Relaxed structures: ZnSn3O4

In ZnSn3O4, one Zn atom in 4 was replaced by Al or Ga. All runs used one cell of 32 atoms, in which the atoms and the lattice relaxed.

Al substituting for Zn in ZnSn3O4 (I4mm), 1 in 4, relaxed in r2SCAN+D3(BJ):
{"group": "I4mm", "cell": {"a": 7.528, "c": 18.576}, "sites": [["Al", "2a", 0, 0, 0.7642], ["O", "8d", 0, 0.2386, 0.7529], ["O", "8d", 0, 0.2472, 0.5064], ["O", "8d", 0, 0.2487, 0.002], ["O", "8d", 0, 0.2548, 0.2528], ["Sn", "2a", 0, 0, 0.0627], ["Sn", "2a", 0, 0, 0.5682], ["Sn", "4b", 0, 0.5, 0.3165], ["Sn", "8c", 0.2418, 0.2418, 0.1904], ["Sn", "8c", 0.2459, 0.2459, 0.4434], ["Zn", "2a", 0, 0, 0.3004], ["Zn", "4b", 0, 0.5, 0.04]]}

Al substituting for Zn in ZnSn3O4 (I4mm), 1 in 4, relaxed in PBE+D3(BJ):
{"group": "I4mm", "cell": {"a": 7.629, "c": 18.441}, "sites": [["Al", "2a", 0, 0, 0.7632], ["O", "8d", 0, 0.238, 0.7534], ["O", "8d", 0, 0.2476, 0.5079], ["O", "8d", 0, 0.2488, 0.0014], ["O", "8d", 0, 0.2543, 0.253], ["Sn", "2a", 0, 0, 0.0637], ["Sn", "2a", 0, 0, 0.5708], ["Sn", "4b", 0, 0.5, 0.3185], ["Sn", "8c", 0.2433, 0.2433, 0.1888], ["Sn", "8c", 0.2455, 0.2455, 0.4429], ["Zn", "2a", 0, 0, 0.2932], ["Zn", "4b", 0, 0.5, 0.0411]]}

Ga substituting for Zn in ZnSn3O4 (I4mm), 1 in 4, spin-polarized, relaxed in r2SCAN+D3(BJ):
{"group": "I4mm", "cell": {"a": 7.552, "c": 18.62}, "sites": [["Ga", "2a", 0, 0, 0.2997], ["O", "8d", 0, 0.2443, 0.2551], ["O", "8d", 0, 0.2474, 0.5016], ["O", "8d", 0, 0.2479, 0.0041], ["O", "8d", 0, 0.2553, 0.7516], ["Sn", "2a", 0, 0, 0.0658], ["Sn", "2a", 0, 0, 0.5637], ["Sn", "4b", 0, 0.5, 0.3163], ["Sn", "8c", 0.2469, 0.2469, 0.1926], ["Sn", "8c", 0.2495, 0.2495, 0.9421], ["Zn", "2a", 0, 0, 0.7818], ["Zn", "4b", 0, 0.5, 0.0339]]}

Ga substituting for Zn in ZnSn3O4 (I4mm), 1 in 4, spin-polarized, relaxed in PBE+D3(BJ):
{"group": "I4mm", "cell": {"a": 7.65, "c": 18.539}, "sites": [["Ga", "2a", 0, 0, 0.3025], ["O", "8d", 0, 0.2442, 0.2554], ["O", "8d", 0, 0.2476, 0.504], ["O", "8d", 0, 0.2485, 0.0022], ["O", "8d", 0, 0.2552, 0.7515], ["Sn", "2a", 0, 0, 0.0647], ["Sn", "2a", 0, 0, 0.567], ["Sn", "4b", 0, 0.5, 0.317], ["Sn", "8c", 0.2459, 0.2459, 0.1917], ["Sn", "8c", 0.2476, 0.2476, 0.4412], ["Zn", "2a", 0, 0, 0.78], ["Zn", "4b", 0, 0.5, 0.034]]}
